Relaxed structures: ZrNb2C2

In ZrNb2C2, every Nb atom was replaced by V, Mo or W. Each began in the structure of ZrNb2C2, and the atoms and the lattice relaxed within its symmetry.

ZrNb2C2 (Immm), relaxed in PBEsol (our DFT code):
{"group": "Immm", "cell": {"a": 3.221, "b": 4.348, "c": 9.875}, "sites": [["C", "4j", 0, 0.5, 0.3321], ["Nb", "4i", 0, 0, 0.3144], ["Zr", "2a", 0, 0, 0]]}

ZrNb2C2 (Immm), relaxed in AM05 (VASP):
{"group": "Immm", "cell": {"a": 3.226, "b": 4.359, "c": 9.879}, "sites": [["C", "4j", 0, 0.5, 0.3328], ["Nb", "4i", 0, 0, 0.3146], ["Zr", "2a", 0, 0, 0]]}

ZrNb2C2 (Immm), relaxed in r2SCAN+SOC (our DFT code):
{"group": "Immm", "cell": {"a": 3.248, "b": 4.369, "c": 9.977}, "sites": [["C", "4j", 0, 0.5, 0.3322], ["Nb", "4i", 0, 0, 0.3138], ["Zr", "2a", 0, 0, 0]]}

ZrNb2C2 (Immm), relaxed in HSE06 (our DFT code):
{"group": "Immm", "cell": {"a": 3.231, "b": 4.342, "c": 9.94}, "sites": [["C", "4j", 0, 0.5, 0.3325], ["Nb", "4i", 0, 0, 0.3128], ["Zr", "2a", 0, 0, 0]]}

ZrV2C2 (Immm), relaxed in r2SCAN+SOC (our DFT code):
{"group": "Immm", "cell": {"a": 3.114, "b": 3.996, "c": 9.899}, "sites": [["C", "4j", 0, 0.5, 0.329], ["V", "4i", 0, 0, 0.303], ["Zr", "2a", 0, 0, 0]]}

ZrV2C2 (Immm), relaxed in HSE06 (our DFT code):
{"group": "Immm", "cell": {"a": 3.092, "b": 3.969, "c": 9.839}, "sites": [["C", "4j", 0, 0.5, 0.3283], ["V", "4i", 0, 0, 0.3024], ["Zr", "2a", 0, 0, 0]]}

ZrMo2C2 (Immm), relaxed in r2SCAN (our DFT code):
{"group": "Immm", "cell": {"a": 3.154, "b": 4.185, "c": 10.178}, "sites": [["C", "4j", 0, 0.5, 0.3356], ["Mo", "4i", 0, 0, 0.3036], ["Zr", "2a", 0, 0, 0]]}

ZrMo2C2 (Immm), relaxed in PBEsol (our DFT code):
{"group": "Immm", "cell": {"a": 3.13, "b": 4.18, "c": 10.009}, "sites": [["C", "4j", 0, 0.5, 0.3347], ["Mo", "4i", 0, 0, 0.306], ["Zr", "2a", 0, 0, 0]]}

ZrMo2C2 (Immm), relaxed in r2SCAN+SOC (our DFT code):
{"group": "Immm", "cell": {"a": 3.154, "b": 4.184, "c": 10.181}, "sites": [["C", "4j", 0, 0.5, 0.3356], ["Mo", "4i", 0, 0, 0.3036], ["Zr", "2a", 0, 0, 0]]}

ZrMo2C2 (Immm), relaxed in HSE06 (our DFT code):
{"group": "Immm", "cell": {"a": 3.126, "b": 4.153, "c": 10.163}, "sites": [["C", "4j", 0, 0.5, 0.3358], ["Mo", "4i", 0, 0, 0.3031], ["Zr", "2a", 0, 0, 0]]}

ZrW2C2 (Immm), relaxed in PBEsol (our DFT code):
{"group": "Immm", "cell": {"a": 3.119, "b": 4.171, "c": 10.084}, "sites": [["C", "4j", 0, 0.5, 0.3348], ["W", "4i", 0, 0, 0.3074], ["Zr", "2a", 0, 0, 0]]}

ZrW2C2 (Immm), relaxed in AM05 (VASP):
{"group": "Immm", "cell": {"a": 3.113, "b": 4.161, "c": 10.1}, "sites": [["C", "4j", 0, 0.5, 0.3354], ["W", "4i", 0, 0, 0.3065], ["Zr", "2a", 0, 0, 0]]}

ZrW2C2 (Immm), relaxed in r2SCAN+SOC (our DFT code):
{"group": "Immm", "cell": {"a": 3.138, "b": 4.168, "c": 10.243}, "sites": [["C", "4j", 0, 0.5, 0.3356], ["W", "4i", 0, 0, 0.3052], ["Zr", "2a", 0, 0, 0]]}

ZrW2C2 (Immm), relaxed in HSE06 (our DFT code):
{"group": "Immm", "cell": {"a": 3.12, "b": 4.152, "c": 10.212}, "sites": [["C", "4j", 0, 0.5, 0.3358], ["W", "4i", 0, 0, 0.3052], ["Zr", "2a", 0, 0, 0]]}

ZrV2C2 (Immm), held on the lattice of ZrNb2C2, relaxed in r2SCAN (our DFT code):
{"group": "Immm", "cell": {"a": 3.248, "b": 4.37, "c": 9.977}, "sites": [["C", "4j", 0, 0.5, 0.3283], ["V", "4i", 0, 0, 0.2961], ["Zr", "2a", 0, 0, 0]]}

ZrV2C2 (Immm), held on the lattice of ZrNb2C2, relaxed in PBEsol (our DFT code):
{"group": "Immm", "cell": {"a": 3.221, "b": 4.348, "c": 9.874}, "sites": [["C", "4j", 0, 0.5, 0.3282], ["V", "4i", 0, 0, 0.2979], ["Zr", "2a", 0, 0, 0]]}

ZrV2C2 (Immm), held on the lattice of ZrNb2C2, relaxed in r2SCAN+SOC (our DFT code):
{"group": "Immm", "cell": {"a": 3.248, "b": 4.369, "c": 9.977}, "sites": [["C", "4j", 0, 0.5, 0.3283], ["V", "4i", 0, 0, 0.296], ["Zr", "2a", 0, 0, 0]]}

ZrV2C2 (Immm), held on the lattice of ZrNb2C2, relaxed in HSE06 (our DFT code):
{"group": "Immm", "cell": {"a": 3.231, "b": 4.342, "c": 9.94}, "sites": [["C", "4j", 0, 0.5, 0.3272], ["V", "4i", 0, 0, 0.2958], ["Zr", "2a", 0, 0, 0]]}
